Relaxed structures: GaAs

In GaAs, a fraction x of the As atoms was replaced by Sb. Every composition used one cell of 8 atoms with 4 of these sites, and the atoms and the lattice relaxed.

GaAs (Cmc21), relaxed in optPBE-vdW (VASP):
{"group": "Cmc2_1", "cell": {"a": 4.069, "b": 7.045, "c": 6.716}, "sites": [["As", "4a", 0, 0.333, 0.1262], ["Ga", "4a", 0, 0.3336, 0.4999]]}

GaAs (Cmc21), relaxed in r2SCAN+D3(BJ)-ATM (our DFT code):
{"group": "Cmc2_1", "cell": {"a": 3.979, "b": 6.889, "c": 6.563}, "sites": [["As", "4a", 0, 0.1671, 0.6262], ["Ga", "4a", 0, 0.1662, 0.9999]]}

GaAs (Cmc21), relaxed in HSE06 (our DFT code):
{"group": "Cmc2_1", "cell": {"a": 4.006, "b": 6.939, "c": 6.601}, "sites": [["As", "4a", 0, 0.3335, 0.374], ["Ga", "4a", 0, 0.3332, 0.9999]]}

GaAs (Cmc21), relaxed in LDA (CP2K):
{"group": "Cmc2_1", "cell": {"a": 3.963, "b": 6.86, "c": 6.533}, "sites": [["As", "4a", 0, 0.3329, 0.1261], ["Ga", "4a", 0, 0.3337, 0.5]]}

Ga4SbAs3 (Cm), relaxed in optPBE-vdW (VASP):
{"group": "Cm", "cell": {"a": 15.483, "b": 4.154, "c": 7.192, "beta": 117.62}, "sites": [["As", "2a", 0.0595, 0, 0.7265], ["As", "2a", 0.0668, 0.5, 0.2341], ["As", "2a", 0.3127, 0, 0.6483], ["Ga", "2a", 0.0074, 0, 0.3387], ["Ga", "2a", 0.2425, 0, 0.8974], ["Ga", "2a", 0.2504, 0.5, 0.4277], ["Ga", "2a", 0.4994, 0, 0.8356], ["Sb", "2a", 0.3135, 0.5, 0.1439]]}

Ga4SbAs3 (Cm), relaxed in r2SCAN+D3(BJ)-ATM (our DFT code):
{"group": "Cm", "cell": {"a": 15.135, "b": 4.062, "c": 7.034, "beta": 117.65}, "sites": [["As", "2a", 0.1872, 0.5, 0.3516], ["As", "2a", 0.4331, 0, 0.7661], ["As", "2a", 0.4408, 0.5, 0.2736], ["Ga", "2a", 0.0006, 0.5, 0.1644], ["Ga", "2a", 0.2496, 0, 0.5718], ["Ga", "2a", 0.2579, 0.5, 0.1033], ["Ga", "2a", 0.4922, 0.5, 0.6611], ["Sb", "2a", 0.1863, 0, 0.8558]]}

Ga2SbAs (Cm), relaxed in optPBE-vdW (VASP):
{"group": "Cm", "cell": {"a": 15.776, "b": 4.238, "c": 7.334, "beta": 117.57}, "sites": [["As", "2a", 0.1903, 0.5, 0.0252], ["As", "2a", 0.434, 0, 0.0993], ["Ga", "2a", 0.0073, 0.5, 0.8551], ["Ga", "2a", 0.2495, 0.5, 0.4057], ["Ga", "2a", 0.2508, 0, 0.9254], ["Ga", "2a", 0.4926, 0.5, 0.3132], ["Sb", "2a", 0.1834, 0, 0.5138], ["Sb", "2a", 0.44, 0.5, 0.6102]]}

Ga2SbAs (Cm), relaxed in r2SCAN+D3(BJ)-ATM (our DFT code):
{"group": "Cm", "cell": {"a": 15.419, "b": 4.145, "c": 7.175, "beta": 117.57}, "sites": [["As", "2a", 0.1905, 0.5, 0.0251], ["As", "2a", 0.4339, 0, 0.0989], ["Ga", "2a", 0.0077, 0.5, 0.8559], ["Ga", "2a", 0.2494, 0.5, 0.4053], ["Ga", "2a", 0.2508, 0, 0.9259], ["Ga", "2a", 0.4921, 0.5, 0.3122], ["Sb", "2a", 0.1832, 0, 0.5141], ["Sb", "2a", 0.4401, 0.5, 0.6104]]}

Ga2SbAs (Cm), relaxed in HSE06 (our DFT code):
{"group": "Cm", "cell": {"a": 15.504, "b": 4.17, "c": 7.222, "beta": 117.61}, "sites": [["As", "2a", 0.1904, 0.5, 0.0249], ["As", "2a", 0.4341, 0, 0.0994], ["Ga", "2a", 0.0072, 0.5, 0.855], ["Ga", "2a", 0.2493, 0.5, 0.4052], ["Ga", "2a", 0.2508, 0, 0.926], ["Ga", "2a", 0.4924, 0.5, 0.3129], ["Sb", "2a", 0.1835, 0, 0.5146], ["Sb", "2a", 0.44, 0.5, 0.61]]}

Ga2SbAs (Cm), relaxed in LDA (CP2K):
{"group": "Cm", "cell": {"a": 15.324, "b": 4.12, "c": 7.128, "beta": 117.58}, "sites": [["As", "2a", 0.1905, 0.5, 0.025], ["As", "2a", 0.4339, 0, 0.099], ["Ga", "2a", 0.0075, 0.5, 0.8552], ["Ga", "2a", 0.2496, 0.5, 0.4061], ["Ga", "2a", 0.2506, 0, 0.9251], ["Ga", "2a", 0.4923, 0.5, 0.3128], ["Sb", "2a", 0.1832, 0, 0.5139], ["Sb", "2a", 0.4402, 0.5, 0.6106]]}

Ga4Sb3As (Cm), relaxed in optPBE-vdW (VASP):
{"group": "Cm", "cell": {"a": 16.09, "b": 4.319, "c": 7.475, "beta": 117.63}, "sites": [["As", "2a", 0.4371, 0, 0.1018], ["Ga", "2a", 0.2495, 0.5, 0.4178], ["Ga", "2a", 0.2576, 0, 0.9219], ["Ga", "2a", 0.4936, 0.5, 0.3159], ["Ga", "2a", 0.4996, 0, 0.845], ["Sb", "2a", 0.1838, 0, 0.5171], ["Sb", "2a", 0.1898, 0.5, 0.0224], ["Sb", "2a", 0.4368, 0.5, 0.606]]}

Ga4Sb3As (Cm), relaxed in r2SCAN+D3(BJ)-ATM (our DFT code):
{"group": "Cm", "cell": {"a": 15.739, "b": 4.225, "c": 7.314, "beta": 117.65}, "sites": [["As", "2a", 0.4372, 0, 0.102], ["Ga", "2a", 0.2494, 0.5, 0.4177], ["Ga", "2a", 0.258, 0, 0.9221], ["Ga", "2a", 0.4934, 0.5, 0.3154], ["Ga", "2a", 0.4996, 0, 0.8455], ["Sb", "2a", 0.1836, 0, 0.5171], ["Sb", "2a", 0.1899, 0.5, 0.0221], ["Sb", "2a", 0.4368, 0.5, 0.6059]]}

Ga4Sb3As (Cm), relaxed in HSE06 (our DFT code):
{"group": "Cm", "cell": {"a": 15.82, "b": 4.251, "c": 7.359, "beta": 117.69}, "sites": [["As", "2a", 0.4372, 0, 0.1022], ["Ga", "2a", 0.2493, 0.5, 0.4174], ["Ga", "2a", 0.2577, 0, 0.9221], ["Ga", "2a", 0.4936, 0.5, 0.3159], ["Ga", "2a", 0.4994, 0, 0.845], ["Sb", "2a", 0.1839, 0, 0.5173], ["Sb", "2a", 0.1898, 0.5, 0.0221], ["Sb", "2a", 0.4368, 0.5, 0.6058]]}

GaSb (Cmc21), relaxed in optPBE-vdW (VASP):
{"group": "Cmc2_1", "cell": {"a": 4.397, "b": 7.612, "c": 7.26}, "sites": [["Ga", "4a", 0, 0.3338, 0.4999], ["Sb", "4a", 0, 0.3329, 0.1262]]}

GaSb (Cmc21), relaxed in r2SCAN+D3(BJ)-ATM (our DFT code):
{"group": "Cmc2_1", "cell": {"a": 4.302, "b": 7.45, "c": 7.099}, "sites": [["Ga", "4a", 0, 0.3333, 0.4999], ["Sb", "4a", 0, 0.3333, 0.1262]]}

GaSb (Cmc21), relaxed in HSE06 (our DFT code):
{"group": "Cmc2_1", "cell": {"a": 4.328, "b": 7.494, "c": 7.132}, "sites": [["Ga", "4a", 0, 0.1667, 0.0001], ["Sb", "4a", 0, 0.1667, 0.626]]}

GaSb (Cmc21), relaxed in LDA (CP2K):
{"group": "Cmc2_1", "cell": {"a": 4.268, "b": 7.39, "c": 7.041}, "sites": [["Ga", "4a", 0, 0.1667, 0], ["Sb", "4a", 0, 0.1667, 0.6261]]}
